Orthorhombic LaCoIn4 from first principles

The starting structure is that of LaNiIn4 (Cmcm), with Ni replaced by Co.

Method
VASP relaxed the atoms and the lattice in PBE, with PBE PAW potentials (Co, In_d, La), a 520 eV cutoff, Gaussian smearing of 0.1 eV and 6×4×6 k-points along the computed cell's own vectors. The spins are collinear and spin–orbit coupling is left out, so no moment has an orbital part. An atom's moment is the part within a sphere round it, so the atoms' moments needn't add up to the cell's.

Computing times, on virtual CPUs of a shared server
Method | k-points | Work | Runs | Total CPU time
PBE (VASP) | 6×4×6 | 1 cell of 12 atoms, relaxed | 5 | 47 h
A total includes any relaxation, mostly from another method's geometry, and further runs for band edges, spin states, other properties or references, whose cells and meshes can differ.

The PBE formation energy is against the pure elements, each relaxed by the same method, and has no fitted corrections. In a test on known compounds, such values lay typically 0.05 eV per atom from measured enthalpies, and over 0.18 in one case of ten. It doesn't show whether the crystal is stable against other compounds.

Structure
The crystal is orthorhombic (Cmcm). Its 12-atom cell in fractional coordinates:
a, b, c = 4.529, 7.238, 8.859 Å; α, β, γ = 90°, 75.19°, 90°
Co 0.7736 0.75 0.4528
Co 0.2264 0.25 0.5472
In 0.5 0 0
In 0.5 0.5 0
In 0.9231 0.75 0.1538
In 0.0769 0.25 0.8462
In 0.31 0.9514 0.38
In 0.69 0.0486 0.62
In 0.31 0.5486 0.38
In 0.69 0.4514 0.62
La 0.1202 0.75 0.7595
La 0.8798 0.25 0.2405

Spin moments in μB, in the same order of atoms:
PBE: 0.00 0.00 0.00 0.00 0.00 0.00 0.00 0.00 0.00 0.00 0.00 0.00

Results
Property | Method and value
Net spin moment of the 12-atom cell | PBE gives 0.00 μB
Formation energy | PBE gives −0.318 eV/atom
Volume | PBE gives 23.39 Å³ per atom

In PBE the state given has no atom with a moment of 0.1 μB or more, and no gap or one of under 0.1 eV. Its spins started with sizes of 2.5 μB on Co. The crystal was first relaxed from a start with parallel spins, and two other patterns of signs were then tried at that geometry. Both ended with much the same moments as the first. An order that wasn't tried may lie lower. The relaxation kept the symmetry of the atoms and their starting spins. Any distortions of under 0.02 Å were then averaged out.